Relaxed structures: Hf3S2SeTe3

One point defect at a time was put into a sheet of Hf3S2SeTe3: S vacancy; Se vacancy; Se-on-Te antisite. The perfect cell has 36 atoms. Its lattice was held, and the atoms relaxed.

A sheet of Hf3S2SeTe3, relaxed in r2SCAN:
36
Lattice="-6.6616 -11.5383 0 13.3232 0 0 0 0 16.3833" pbc="T T F"
Se -3.331 -9.615 6.533
Se 3.331 -9.615 6.533
Se 0 -3.846 6.533
Se 6.662 -3.846 6.533
S 0 -7.692 6.717
S 6.662 -7.692 6.717
S -3.331 -5.769 6.717
S 3.331 -5.769 6.717
S 3.331 -1.923 6.717
S 9.992 -1.923 6.717
S 0 0 6.717
S 6.662 0 6.717
Hf 1.081 -9.615 7.989
Hf 7.742 -9.615 7.989
Hf -2.206 -7.667 7.989
Hf 4.456 -7.667 7.989
Hf 1.125 -5.795 7.989
Hf 7.787 -5.795 7.989
Hf 4.412 -3.846 7.989
Hf 11.073 -3.846 7.989
Hf 1.125 -1.898 7.989
Hf 7.787 -1.898 7.989
Hf 4.456 -0.026 7.989
Hf 11.117 -0.026 7.989
Te -4.433 -11.524 9.841
Te 2.229 -11.524 9.841
Te -1.126 -9.615 9.841
Te 5.535 -9.615 9.841
Te -4.433 -7.706 9.841
Te 2.229 -7.706 9.841
Te -1.102 -5.755 9.841
Te 5.559 -5.755 9.841
Te 2.204 -3.846 9.841
Te 8.866 -3.846 9.841
Te -1.102 -1.937 9.841
Te 5.559 -1.937 9.841

A sheet of Hf3S2SeTe3, relaxed in PBEsol:
36
Lattice="-6.4997 -11.2578 0 12.9994 0 0 0 0 16.3833" pbc="T T F"
Se -3.25 -9.381 6.501
Se 3.25 -9.381 6.501
Se 0 -3.753 6.501
Se 6.5 -3.753 6.501
S 0 -7.505 6.682
S 6.5 -7.505 6.682
S -3.25 -5.629 6.682
S 3.25 -5.629 6.682
S 3.25 -1.876 6.682
S 9.75 -1.876 6.682
S 0 0 6.682
S 6.5 0 6.682
Hf 1.055 -9.381 7.983
Hf 7.555 -9.381 7.983
Hf -2.153 -7.481 7.983
Hf 4.347 -7.481 7.983
Hf 1.097 -5.653 7.983
Hf 7.597 -5.653 7.983
Hf 4.305 -3.753 7.983
Hf 10.805 -3.753 7.983
Hf 1.097 -1.852 7.983
Hf 7.597 -1.852 7.983
Hf 4.347 -0.024 7.983
Hf 10.847 -0.024 7.983
Te -4.326 -11.245 9.881
Te 2.174 -11.245 9.881
Te -1.098 -9.381 9.881
Te 5.401 -9.381 9.881
Te -4.326 -7.518 9.881
Te 2.174 -7.518 9.881
Te -1.076 -5.616 9.881
Te 5.424 -5.616 9.881
Te 2.152 -3.753 9.881
Te 8.651 -3.753 9.881
Te -1.076 -1.889 9.881
Te 5.424 -1.889 9.881

A sheet of Hf3S2SeTe3, relaxed in r2SCAN+D3(BJ):
36
Lattice="-6.6328 -11.4883 0 13.2656 0 0 0 0 16.3833" pbc="T T F"
Se -3.316 -9.574 6.527
Se 3.316 -9.574 6.527
Se 0 -3.829 6.527
Se 6.633 -3.829 6.527
S 0 -7.659 6.711
S 6.633 -7.659 6.711
S -3.316 -5.744 6.711
S 3.316 -5.744 6.711
S 3.316 -1.915 6.711
S 9.949 -1.915 6.711
S 0 0 6.711
S 6.633 0 6.711
Hf 1.077 -9.574 7.99
Hf 7.71 -9.574 7.99
Hf -2.197 -7.634 7.99
Hf 4.436 -7.634 7.99
Hf 1.12 -5.769 7.99
Hf 7.753 -5.769 7.99
Hf 4.393 -3.829 7.99
Hf 11.026 -3.829 7.99
Hf 1.12 -1.89 7.99
Hf 7.753 -1.89 7.99
Hf 4.436 -0.025 7.99
Hf 11.069 -0.025 7.99
Te -4.414 -11.475 9.846
Te 2.219 -11.475 9.846
Te -1.121 -9.574 9.846
Te 5.512 -9.574 9.846
Te -4.414 -7.672 9.846
Te 2.219 -7.672 9.846
Te -1.098 -5.731 9.846
Te 5.535 -5.731 9.846
Te 2.195 -3.829 9.846
Te 8.828 -3.829 9.846
Te -1.098 -1.928 9.846
Te 5.535 -1.928 9.846

A neutral S vacancy in a sheet of Hf3S2SeTe3, 36-atom cell, spin-polarized, relaxed in r2SCAN:
35
Lattice="-6.6616 -11.5383 0 13.3232 0 0 0 0 16.3833" pbc="T T F"
Se 3.331 -9.615 6.429
Se -3.266 -9.624 6.531
Se 6.621 -3.897 6.531
Se -0.024 -3.786 6.531
S -3.331 -5.769 6.61
S -0.007 -11.466 6.717
S 6.683 -7.746 6.675
S 0.036 -7.647 6.675
S 3.397 -5.8 6.717
S 9.936 -1.915 6.675
S 13.264 -0.042 6.717
Hf 4.348 -11.534 7.977
Hf -5.567 -9.659 7.959
Hf 1.16 -9.537 7.977
Hf 4.484 -7.775 7.977
Hf -2.169 -7.571 7.958
Hf 7.851 -5.874 7.958
Hf 1.156 -5.76 7.959
Hf 10.973 -3.862 7.958
Hf 7.741 -1.888 7.959
Hf -2.002 -11.212 8.194
Hf 4.614 -4.198 8.194
Hf 0.719 -1.897 8.194
Te 2.245 -3.78 9.73
Te 5.482 -1.935 9.73
Te 2.266 -0.054 9.73
Te 2.199 -11.523 9.842
Te 5.549 -9.642 9.842
Te -4.413 -7.727 9.82
Te 2.245 -7.681 9.842
Te -1.094 -5.727 9.82
Te 8.838 -3.853 9.82
Te -1.028 -9.443 9.962
Te 5.66 -5.926 9.962
Te 12.022 -1.938 9.962

A neutral S vacancy in a sheet of Hf3S2SeTe3, 36-atom cell, spin-polarized, relaxed in PBEsol:
35
Lattice="-6.4997 -11.2578 0 12.9994 0 0 0 0 16.3833" pbc="T T F"
Se 3.25 -9.381 6.385
Se -3.182 -9.407 6.506
Se 6.444 -3.799 6.506
Se -0.012 -3.681 6.506
S 6.526 -7.573 6.638
S 0.046 -7.448 6.638
S -3.25 -5.629 6.564
S 9.677 -1.865 6.638
S -0.021 -11.19 6.695
S 3.319 -5.645 6.695
S 12.951 -0.052 6.695
Hf -2.109 -7.388 7.939
Hf 7.655 -5.738 7.939
Hf 10.702 -3.761 7.939
Hf -5.418 -9.44 7.962
Hf 1.131 -9.299 7.961
Hf 4.381 -7.588 7.961
Hf 1.135 -5.601 7.962
Hf 7.533 -1.846 7.962
Hf 10.737 0 7.961
Hf -1.962 -10.95 8.212
Hf 4.497 -4.084 8.212
Hf 0.715 -1.853 8.212
Te -4.303 -7.533 9.838
Te -1.075 -5.589 9.838
Te 8.627 -3.765 9.838
Te 2.185 -3.698 9.803
Te 5.36 -1.888 9.803
Te 2.205 -0.043 9.803
Te 2.148 -11.238 9.861
Te 5.409 -9.407 9.861
Te 2.193 -7.499 9.861
Te -0.995 -9.196 9.98
Te 5.533 -5.798 9.98
Te 11.711 -1.893 9.98

A neutral S vacancy in a sheet of Hf3S2SeTe3, 36-atom cell, spin-polarized, relaxed in r2SCAN+D3(BJ):
35
Lattice="-6.6328 -11.4883 0 13.2656 0 0 0 0 16.3833" pbc="T T F"
Se 3.316 -9.574 6.422
Se -3.253 -9.588 6.526
Se 6.588 -3.877 6.526
Se -0.019 -3.767 6.526
S -3.316 -5.744 6.603
S -0.01 -11.419 6.713
S 6.654 -7.713 6.669
S 0.036 -7.614 6.669
S 3.381 -5.77 6.713
S 9.892 -1.906 6.669
S 13.211 -0.043 6.713
Hf 4.331 -11.484 7.975
Hf -5.541 -9.618 7.96
Hf 1.154 -9.497 7.975
Hf 4.464 -7.74 7.975
Hf -2.161 -7.541 7.956
Hf 7.815 -5.847 7.956
Hf 1.151 -5.734 7.96
Hf 10.928 -3.845 7.956
Hf 7.707 -1.881 7.96
Hf -1.998 -11.17 8.197
Hf 4.591 -4.173 8.197
Hf 0.723 -1.889 8.197
Te 2.234 -3.767 9.744
Te 5.462 -1.926 9.744
Te 2.254 -0.051 9.744
Te 2.191 -11.472 9.845
Te 5.524 -9.599 9.845
Te -4.394 -7.692 9.823
Te 2.235 -7.649 9.845
Te -1.091 -5.704 9.823
Te 8.802 -3.837 9.823
Te -1.024 -9.403 9.964
Te 5.635 -5.9 9.964
Te 11.972 -1.93 9.964

A neutral Se vacancy in a sheet of Hf3S2SeTe3, 36-atom cell, spin-polarized, relaxed in r2SCAN:
35
Lattice="-6.6616 -11.5383 0 13.3232 0 0 0 0 16.3833" pbc="T T F"
Se 3.356 -9.659 6.478
Se -3.306 -9.572 6.478
Se 6.611 -3.846 6.478
S 6.662 -7.692 6.622
S 6.662 0 6.622
S 0.071 -7.685 6.721
S 3.289 -5.827 6.721
S 9.964 -5.704 6.721
S 9.964 -1.988 6.721
S 3.289 -1.866 6.721
S 0.071 -0.007 6.721
Hf -2.185 -7.631 7.946
Hf 4.371 -3.846 7.946
Hf 11.138 -0.061 7.946
Hf -2.143 -11.491 7.962
Hf 1.112 -9.706 7.962
Hf 7.774 -9.525 7.962
Hf 4.519 -7.739 7.962
Hf 7.692 -5.813 7.962
Hf 7.692 -1.88 7.962
Hf 1.308 -6.112 8.215
Hf 10.707 -3.846 8.215
Hf 1.308 -1.58 8.215
Te -1.109 -9.593 9.82
Te 5.553 -9.638 9.82
Te -4.422 -7.68 9.82
Te 5.531 -5.759 9.82
Te -1.075 -5.709 9.757
Te 2.151 -3.846 9.757
Te -1.075 -1.984 9.757
Te 5.531 -1.933 9.82
Te 8.901 -0.012 9.82
Te -4.337 -11.359 9.96
Te 2.324 -7.872 9.96
Te 8.675 -3.846 9.96

A neutral Se vacancy in a sheet of Hf3S2SeTe3, 36-atom cell, spin-polarized, relaxed in PBEsol:
35
Lattice="-6.4997 -11.2578 0 12.9994 0 0 0 0 16.3833" pbc="T T F"
Se 3.283 -9.439 6.438
Se -3.217 -9.324 6.438
Se 6.433 -3.753 6.438
S 6.5 -7.505 6.579
S 6.5 0 6.579
S 0.075 -7.483 6.697
S 3.193 -5.683 6.697
S 9.732 -5.553 6.697
S 9.732 -1.953 6.697
S 3.193 -1.823 6.697
S 0.075 -0.023 6.697
Hf -2.097 -11.203 7.944
Hf 1.096 -9.469 7.944
Hf 7.596 -9.294 7.944
Hf 4.403 -7.56 7.944
Hf -2.124 -7.432 7.949
Hf 7.501 -5.662 7.944
Hf 4.248 -3.753 7.949
Hf 7.501 -1.843 7.944
Hf 10.875 -0.073 7.949
Hf 1.269 -5.951 8.236
Hf 10.461 -3.753 8.236
Hf 1.269 -1.555 8.236
Te -1.078 -9.365 9.837
Te 5.422 -9.398 9.837
Te -4.322 -7.493 9.837
Te -1.057 -5.583 9.829
Te 5.4 -5.625 9.837
Te 2.113 -3.753 9.829
Te -1.057 -1.922 9.829
Te 5.4 -1.88 9.837
Te 8.678 -0.013 9.837
Te -4.222 -11.066 9.981
Te 2.277 -7.697 9.981
Te 8.444 -3.753 9.981

A neutral Se vacancy in a sheet of Hf3S2SeTe3, 36-atom cell, spin-polarized, relaxed in r2SCAN+D3(BJ):
35
Lattice="-6.6328 -11.4883 0 13.2656 0 0 0 0 16.3833" pbc="T T F"
Se 3.342 -9.618 6.471
Se -3.291 -9.529 6.471
Se 6.582 -3.829 6.471
S 6.633 -7.659 6.615
S 6.633 0 6.615
S 0.069 -7.646 6.716
S 3.271 -5.798 6.716
S 9.925 -5.678 6.716
S 9.925 -1.981 6.716
S 3.271 -1.861 6.716
S 0.069 -0.013 6.716
Hf -2.176 -7.598 7.948
Hf 4.352 -3.829 7.948
Hf 11.09 -0.06 7.948
Hf -2.136 -11.442 7.959
Hf 1.108 -9.662 7.959
Hf 7.741 -9.485 7.959
Hf 4.497 -7.705 7.959
Hf 7.66 -5.786 7.959
Hf 7.66 -1.873 7.959
Hf 1.299 -6.08 8.218
Hf 10.667 -3.829 8.218
Hf 1.299 -1.579 8.218
Te -1.103 -9.553 9.822
Te 5.529 -9.594 9.822
Te -4.405 -7.647 9.822
Te -1.072 -5.687 9.771
Te 5.508 -5.735 9.822
Te 2.145 -3.829 9.771
Te -1.072 -1.972 9.771
Te 5.508 -1.923 9.822
Te 8.861 -0.012 9.822
Te -4.319 -11.31 9.962
Te 2.314 -7.837 9.962
Te 8.638 -3.829 9.962

A neutral Se-on-Te antisite in a sheet of Hf3S2SeTe3, 36-atom cell, relaxed in r2SCAN:
36
Lattice="-6.6616 -11.5383 0 13.3232 0 0 0 0 16.3833" pbc="T T F"
Se -3.327 -9.609 6.546
Se 0.014 -3.821 6.503
Se 3.335 -9.62 6.552
Se 6.655 -3.845 6.552
S -6.659 -11.533 6.738
S 0.012 -7.715 6.689
S 6.657 -7.694 6.737
S 3.323 -5.769 6.727
S 9.967 -5.77 6.689
S 3.334 -1.918 6.738
S 9.997 -1.93 6.727
S 6.662 -0.005 6.737
Hf 1.079 -9.609 7.999
Hf 7.746 -9.614 8.009
Hf 4.453 -7.662 8.005
Hf -2.188 -7.636 7.985
Hf 1.087 -5.793 7.981
Hf 7.793 -5.793 7.999
Hf -2.23 -3.878 7.981
Hf 4.407 -3.85 8.006
Hf 1.123 -1.902 8.001
Hf 7.792 -1.898 8.005
Hf 4.455 -0.021 8.009
Hf 11.116 -0.031 8.006
Se -1.101 -5.752 9.525
Te -1.13 -9.584 9.849
Te -4.404 -7.693 9.849
Te 2.203 -7.687 9.848
Te 2.178 -3.868 9.848
Te 8.895 -3.859 9.848
Te -1.108 -1.971 9.848
Te -4.435 -11.527 9.859
Te 2.229 -11.525 9.857
Te 5.534 -9.615 9.859
Te 5.559 -5.755 9.857
Te 5.56 -1.938 9.859

A neutral Se-on-Te antisite in a sheet of Hf3S2SeTe3, 36-atom cell, relaxed in PBEsol:
36
Lattice="-6.4997 -11.2578 0 12.9994 0 0 0 0 16.3833" pbc="T T F"
Se -3.245 -9.374 6.528
Se 3.252 -9.385 6.511
Se 6.496 -3.752 6.511
Se 0.01 -3.735 6.476
S 6.5 -11.254 6.693
S 0.007 -7.522 6.66
S 6.498 -7.509 6.692
S 3.24 -5.629 6.706
S 9.732 -5.631 6.66
S 3.253 -1.875 6.693
S 9.755 -1.885 6.706
S 6.497 -0.004 6.692
Hf 1.052 -9.377 7.989
Hf 7.556 -9.381 7.999
Hf 4.345 -7.48 7.993
Hf -2.133 -7.447 7.994
Hf 1.055 -5.651 7.988
Hf 7.603 -5.653 7.989
Hf -2.172 -3.788 7.988
Hf 4.303 -3.754 7.995
Hf 1.096 -1.855 7.989
Hf 7.599 -1.853 7.993
Hf 4.347 -0.023 7.999
Hf 10.847 -0.027 7.995
Se -1.073 -5.612 9.591
Te -4.327 -11.247 9.897
Te 2.174 -11.244 9.894
Te -1.101 -9.361 9.892
Te 5.4 -9.38 9.89
Te -4.306 -7.51 9.892
Te 2.159 -7.504 9.888
Te 5.424 -5.615 9.894
Te 2.135 -3.767 9.888
Te 8.671 -3.759 9.888
Te -1.08 -1.91 9.888
Te 5.426 -1.889 9.89

A neutral Se-on-Te antisite in a sheet of Hf3S2SeTe3, 36-atom cell, relaxed in r2SCAN+D3(BJ):
36
Lattice="-6.6328 -11.4883 0 13.2656 0 0 0 0 16.3833" pbc="T T F"
Se -3.313 -9.568 6.54
Se 3.32 -9.578 6.546
Se 0.014 -3.805 6.498
Se 6.627 -3.828 6.546
S -6.631 -11.483 6.732
S 0.012 -7.682 6.684
S 6.629 -7.661 6.732
S 3.309 -5.744 6.721
S 9.923 -5.745 6.684
S 3.32 -1.91 6.732
S 9.953 -1.921 6.721
S 6.633 -0.004 6.732
Hf 1.075 -9.567 8.001
Hf 7.713 -9.573 8.01
Hf -2.18 -7.605 7.985
Hf 4.433 -7.63 8.006
Hf 1.083 -5.768 7.981
Hf 7.759 -5.767 8.001
Hf -2.22 -3.861 7.981
Hf 4.389 -3.833 8.007
Hf 1.117 -1.895 8.002
Hf 7.757 -1.891 8.006
Hf 4.435 -0.021 8.01
Hf 11.068 -0.03 8.007
Se -1.096 -5.728 9.53
Te -4.415 -11.477 9.864
Te 2.22 -11.475 9.862
Te 5.511 -9.573 9.864
Te -1.125 -9.541 9.854
Te -4.384 -7.659 9.854
Te 2.193 -7.653 9.853
Te 5.534 -5.73 9.862
Te 2.169 -3.851 9.853
Te 8.858 -3.842 9.853
Te -1.103 -1.962 9.853
Te 5.536 -1.929 9.864
